Relaxed structures: NaF

Films of NaF with (001) faces were cut to different thicknesses. Each has the bulk's composition, and bare surfaces. The in-plane lattice was held at the bulk's, and all atoms relaxed.

The (001) surface of NaF (Fm-3m), 4.7 Å film, relaxed in PBE (GPAW):
4
Lattice="3.32 0 0 0 3.32 0 0 0 15.3484" pbc="T T F"
F 0 0 6.491
Na 1.66 1.66 6.521
Na 0 0 8.827
F 1.66 1.66 8.858

The (001) surface of NaF (Fm-3m), 7.0 Å film, relaxed in PBE (GPAW):
6
Lattice="3.32 0 0 0 3.32 0 0 0 17.6967" pbc="T T F"
F 0 0 6.492
Na 1.66 1.66 6.516
Na 0 0 8.848
F 1.66 1.66 8.848
F 0 0 11.205
Na 1.66 1.66 11.181

The (001) surface of NaF (Fm-3m), 9.4 Å film, relaxed in PBE (GPAW):
8
Lattice="3.32 0 0 0 3.32 0 0 0 20.0451" pbc="T T F"
F 0 0 6.489
Na 1.66 1.66 6.515
Na 0 0 8.844
F 1.66 1.66 8.849
F 0 0 11.196
Na 1.66 1.66 11.201
Na 0 0 13.53
F 1.66 1.66 13.556

The (001) surface of NaF (Fm-3m), 11.7 Å film, relaxed in PBE (GPAW):
10
Lattice="3.32 0 0 0 3.32 0 0 0 22.3935" pbc="T T F"
F 0 0 6.483
Na 1.66 1.66 6.509
Na 0 0 8.84
F 1.66 1.66 8.844
F 0 0 11.197
Na 1.66 1.66 11.197
F 1.66 1.66 13.549
Na 0 0 13.553
F 0 0 15.911
Na 1.66 1.66 15.884
